YZr5Al4 (P4/mmm)

YZr5Al4 was modelled from YSc5Al4 (P4/mmm) by replacing Sc by Zr.

The geometry is from r2SCAN (our DFT code, 500 eV cutoff) under symmetry constraints. Values from the hybrid HSE06 (our DFT code), PBEsol (our DFT code) and the machine-learned potential PET-OMat-S follow a separate relaxation.

Computing times, on virtual CPUs of a shared AMD EPYC server
Method | k-points | One run
r2SCAN (our DFT code) | 10×10×2 | 51 s on 1 CPU
r2SCAN (VASP) | 10×10×2 | not given
PBEsol (our DFT code) | 10×10×2 | 37 s on 1 CPU
r2SCAN+D3(BJ)-ATM (our DFT code) | 10×10×2 | 36 s on 1 CPU
HSE06 (our DFT code) | 10×10×2 | 46 s on 6 CPUs
PET-OMat-S | n/a | under 1 s on 1 CPU
One run is the wall time to compute the 10-atom cell from scratch, at fixed geometry with those k-points, plus any analysis of its bands, orbitals and charges, which differs between methods.

The cell's proportions changed by 32% as it relaxed. HSE06 tends to make a metal's bands too wide and its moments too large, so a GGA is often nearer to measurement. The density of states is a broadened average over interpolated bands, and can be 20% or more from the value at the Fermi level itself. A review of the runs doubts the density of states, as the average over energy may be far from the value at the Fermi level itself, and can even change the other way.

The crystal is tetragonal (P4/mmm). Its primitive cell in POSCAR format:
YZr5Al4
1.0
3.0589 0 0
0 3.0589 0
0 0 22.1536
Al Zr Y
4 5 1
Direct
0 0 0.2194
0 0 0.7806
0 0 0.4063
0 0 0.5937
0.5 0.5 0.5
0.5 0.5 0.1288
0.5 0.5 0.8712
0.5 0.5 0.313
0.5 0.5 0.687
0 0 0

Property | r2SCAN | HSE06 | PBEsol | PET-OMat-S
Formation energy (eV/atom) | −0.345 | −0.339 | −0.326 | −0.314
Volume per atom (Å³) | 20.73 | 20.68 | 20.10 | 20.80
Bulk modulus (GPa) | n/a | n/a | 95 | 86
Density of states at E_F (states/eV per atom) | 0.88 | 0.71 | 0.89 | n/a
Shear modulus (GPa) | n/a | n/a | 45 | 41
Debye temperature from elasticity (K) | n/a | n/a | 352 | 341
Highest phonon at Γ (cm⁻¹) | n/a | n/a | 297 | 284

It has no band gap in r2SCAN, and the states at the Fermi level are mainly Zr d. It has none in HSE06 either.

At 0 K, PBEsol finds an imaginary vibration in a supercell of 320 atoms, which may only come from too few k-points.